Computed properties of W5Cr (C2/m)

The starting structure is a calculated one from the Alexandria database (agm003197127).

VASP relaxed the cell in r2SCAN, with PBE PAW potentials (Cr, W_sv), a 450 eV cutoff, Gaussian smearing of 0.1 eV. That geometry also served for LDA (VASP). A copy was also relaxed with PBEsol (GPAW) and the machine-learned potential MACE-MPA-0.

Computing times, on virtual CPUs of a shared Intel Xeon server
Method | k-points | One run
r2SCAN (VASP) | 12×12×6 | not given
r2SCAN (GPAW) | 12×12×6 | 14 min on 8 CPUs
PBEsol (GPAW) | 12×12×6 | 3.3 min on 8 CPUs
LDA (VASP) | 12×12×6 | not given
MS-B86bl (VASP) | 12×12×6 | not given
r2SCAN (VASP, second run) | 12×12×6 | not given
MACE-MPA-0 | n/a | under 1 s on 1 CPU
PBEsol+DMFT (w2dynamics) | 12×12×6 | not given
One run is the wall time to compute the 6-atom cell from scratch, at fixed geometry with those k-points, plus any analysis of its bands, orbitals and charges, which differs between methods. DMFT's k-points and times are for primitive cells, which can have fewer atoms, and one run covers its bands and all the iterations of its loop.

The properties listed below are for a state with no moment on Cr. The density of states is a broadened average over interpolated bands, and can be 20% or more from the value at the Fermi level itself.

Property | r2SCAN | PBEsol | MACE-MPA-0 | LDA
Formation energy (eV/atom) | 0.098 | 0.050 | 0.042 | n/a
Volume per atom (Å³) | 15.28 | 15.03 | 15.35 | n/a
Bulk modulus (GPa) | n/a | n/a | 350 | n/a
Density of states at E_F (states/eV per atom) | 0.46 | 0.53 | n/a | 0.56

It has no band gap in r2SCAN, and the states at the Fermi level are mainly W d and Cr d. Dynamical mean-field theory (PBEsol+DMFT in w2dynamics; U = 4.5 eV and J = 0.7 eV on Cr d) describes the paramagnet at 600 K. Such results depend on U and J. The paramagnet is a Fermi liquid. It has a mass enhancement of 1.1 and no large unscreened d moment.

At 0 K, MACE-MPA-0 finds no imaginary vibration in a supercell of 48 atoms. In r2SCAN it is unstable against its elements.

data_W5Cr
_symmetry_space_group_name_H-M 'C2/m'
_symmetry_Int_Tables_number 12
_cell_length_a 9.865
_cell_length_b 3.13
_cell_length_c 6.254
_cell_angle_alpha 90
_cell_angle_beta 108.35
_cell_angle_gamma 90
loop_
_atom_site_label
_atom_site_fract_x
_atom_site_fract_y
_atom_site_fract_z
Cr1 0 0 0.5
W1 0 0 0
W2 0.3354 0 0.6629
W3 0.3357 0 0.173